Relaxed structures: Cd2SnSiN4

In Cd2SnSiN4, every Sn atom was replaced by Ge or Hf. Each began in the structure of Cd2SnSiN4, and the atoms and the lattice relaxed within its symmetry.

Cd2GeSiN4 (Pc), held on the lattice of Cd2SnSiN4, relaxed in PBE (VASP):
{"group": "Pc", "cell": {"a": 5.572, "b": 7.054, "c": 5.718, "beta": 90.02}, "sites": [["Cd", "2a", 0.4978, 0.3699, 0.9165], ["Cd", "2a", 0.9946, 0.1202, 0.085], ["Ge", "2a", 0.9935, 0.3713, 0.5609], ["N", "2a", 0.0759, 0.4055, 0.8848], ["N", "2a", 0.1738, 0.1595, 0.4521], ["N", "2a", 0.5709, 0.0746, 0.1307], ["N", "2a", 0.6517, 0.3286, 0.5338], ["Si", "2a", 0.4939, 0.121, 0.4361]]}
